Relaxed structures: Zr2Ti3

In Zr2Ti3, one Ti atom in 18 (site 2 of 6) was replaced by Nb or Ta. All runs used one cell of 30 atoms, in which the atoms and the lattice relaxed.

Nb substituting for Ti (site 2 of 6) in Zr2Ti3 (Cm), 1 in 18, relaxed in PBEsol:
30
Lattice="5.4796 -4.637 0.0413 5.4796 4.637 0.0413 -0.7583 0 11.2435" pbc="T T T"
Zr 3.972 0 0.319
Zr 3.902 -3.086 0.394
Zr 3.902 3.086 0.394
Ti 5.891 -1.639 1.982
Ti 0.364 0 1.965
Ti 5.891 1.639 1.982
Ti 2.655 -1.419 2.481
Ti 2.655 1.419 2.481
Nb 7.939 0 2.591
Zr 4.517 -3.096 4.115
Zr 4.636 0 4.128
Zr 4.517 3.096 4.115
Ti 6.988 -1.629 4.647
Ti 1.518 0 4.608
Ti 6.988 1.629 4.647
Zr 3.197 -1.541 6.555
Zr 8.642 0 6.556
Zr 3.197 1.541 6.555
Zr 5.75 -3.106 7.109
Zr 5.757 0 7.131
Zr 5.75 3.106 7.109
Ti 1.996 0 8.912
Ti 7.478 -1.575 8.975
Ti 7.478 1.575 8.975
Ti 4.497 -1.561 9.345
Ti 4.497 1.561 9.345
Ti 9.929 0 9.371
Ti 6.167 -3.145 11.033
Ti 6.178 0 11.037
Ti 6.167 3.145 11.033

Ta substituting for Ti (site 2 of 6) in Zr2Ti3 (Cm), 1 in 18, relaxed in PBEsol:
30
Lattice="5.4826 -4.6238 0.0389 5.4826 4.6238 0.0389 -0.7637 0 11.2748" pbc="T T T"
Zr 3.966 0 0.315
Zr 3.909 -3.079 0.372
Zr 3.909 3.079 0.372
Ti 5.876 -1.631 1.99
Ti 0.343 0 1.981
Ti 5.876 1.631 1.99
Ti 2.648 -1.442 2.475
Ti 2.648 1.442 2.475
Ta 7.983 0 2.575
Zr 4.521 -3.085 4.144
Zr 4.625 0 4.137
Zr 4.521 3.085 4.144
Ti 7 -1.614 4.645
Ti 1.531 0 4.611
Ti 7 1.614 4.645
Zr 3.192 -1.539 6.581
Zr 8.643 0 6.581
Zr 3.192 1.539 6.581
Zr 5.757 -3.094 7.123
Zr 5.76 0 7.137
Zr 5.757 3.094 7.123
Ti 1.991 0 8.945
Ti 7.471 -1.563 9.001
Ti 7.471 1.563 9.001
Ti 4.503 -1.549 9.365
Ti 9.939 0 9.381
Ti 4.503 1.549 9.365
Ti 6.158 -3.139 11.07
Ti 6.173 0 11.097
Ti 6.158 3.139 11.07
